Relaxed structures: Pt10GeSi4

Films of Pt10GeSi4 were cut with (100) or (110) faces. Each has the bulk's composition, and bare surfaces. Indices refer to the conventional cell of the ordered crystal (C2/m). On the cubic axes of the simpler crystal in which Si and Ge aren't told apart, (100) is of the type {110} and (110) is of the type {511}. The in-plane lattice was held at the bulk's, and all atoms relaxed.

The (100) surface of Pt10GeSi4 (C2/m), 10.2 Å film, relaxed in r2SCAN:
15
Lattice="5.5906 0 0 0 4.1041 0 0 0 21.2066" pbc="T T F"
Si 2.795 2.829 6.504
Pt 1.446 0.777 6.618
Pt 4.145 0.777 6.618
Si 0 0.777 8.526
Pt 1.375 2.829 8.543
Pt 4.215 2.829 8.543
Pt 1.361 0.777 10.603
Pt 4.229 0.777 10.603
Ge 2.795 2.829 10.603
Si 0 0.777 12.681
Pt 1.375 2.829 12.663
Pt 4.215 2.829 12.663
Pt 1.446 0.777 14.589
Pt 4.145 0.777 14.589
Si 2.795 2.829 14.703

The (100) surface of Pt10GeSi4 (C2/m), 10.2 Å film, relaxed in PBEsol:
15
Lattice="5.5708 0 0 0 4.0907 0 0 0 21.2066" pbc="T T F"
Si 2.785 2.82 6.506
Pt 1.438 0.774 6.632
Pt 4.133 0.774 6.632
Si 0 0.774 8.538
Pt 1.372 2.82 8.55
Pt 4.198 2.82 8.55
Pt 1.358 0.774 10.603
Pt 4.213 0.774 10.603
Ge 2.785 2.82 10.603
Si 0 0.774 12.669
Pt 1.372 2.82 12.657
Pt 4.198 2.82 12.657
Pt 1.438 0.774 14.574
Pt 4.133 0.774 14.574
Si 2.785 2.82 14.701

The (110) surface of Pt10GeSi4 (C2/m), 10.7 Å film, relaxed in r2SCAN:
30
Lattice="4.1041 -0.001 0 -1.2778 10.6228 0 0 0 23.2203" pbc="T T F"
Pt 0.69 6.021 6.783
Si 2.279 1.233 6.955
Pt 2.782 7.743 7.043
Pt 0.801 9.592 7.437
Si 2.709 5.331 7.693
Pt 0.227 1.023 8.071
Pt 2.435 3.016 8.563
Ge 2.839 9.248 8.893
Pt 0.505 4.857 9.212
Pt 2.636 6.762 9.748
Si 0.349 2.555 9.963
Pt 0.776 8.769 10.276
Pt 0.221 0.236 10.805
Si 0.566 6.437 11.091
Pt 2.385 2.149 11.316
Pt 0.443 4.06 11.905
Si 0.984 10.395 12.13
Pt 2.607 5.973 12.415
Pt 0.773 8.063 12.944
Si 2.478 3.654 13.257
Pt -1.086 10.07 13.472
Pt 2.322 1.352 14.008
Ge 2.815 7.583 14.327
Pt 0.392 3.193 14.657
Pt 2.6 5.186 15.149
Si 0.119 0.878 15.527
Pt 0.749 7.24 15.783
Pt 2.871 9.088 16.177
Si 0.548 4.977 16.265
Pt 2.137 0.188 16.438

The (110) surface of Pt10GeSi4 (C2/m), 10.7 Å film, relaxed in PBEsol:
30
Lattice="4.0907 0 0 -1.2709 10.586 0 0 0 23.2203" pbc="T T F"
Pt 0.688 6.041 6.814
Si 2.275 1.211 6.968
Pt 2.767 7.723 7.076
Pt 0.785 9.534 7.456
Si 2.698 5.29 7.688
Pt 0.229 1.012 8.093
Pt 2.427 2.999 8.577
Ge 2.816 9.225 8.923
Pt 0.5 4.835 9.214
Pt 2.615 6.73 9.739
Si 0.352 2.543 9.971
Pt 0.766 8.734 10.283
Pt 0.23 0.24 10.824
Si 0.551 6.415 11.086
Pt 2.382 2.144 11.319
Pt 0.438 4.045 11.901
Si 0.997 10.36 12.134
Pt 2.59 5.949 12.396
Pt 0.783 8.04 12.937
Si 2.467 3.645 13.249
Pt -1.066 10.045 13.481
Pt 2.319 1.354 14.006
Ge 2.823 7.55 14.297
Pt 0.393 3.19 14.643
Pt 2.591 5.176 15.127
Si 0.122 0.898 15.532
Pt 0.764 7.241 15.765
Pt 2.872 9.051 16.144
Si 0.545 4.977 16.252
Pt 2.132 0.147 16.406
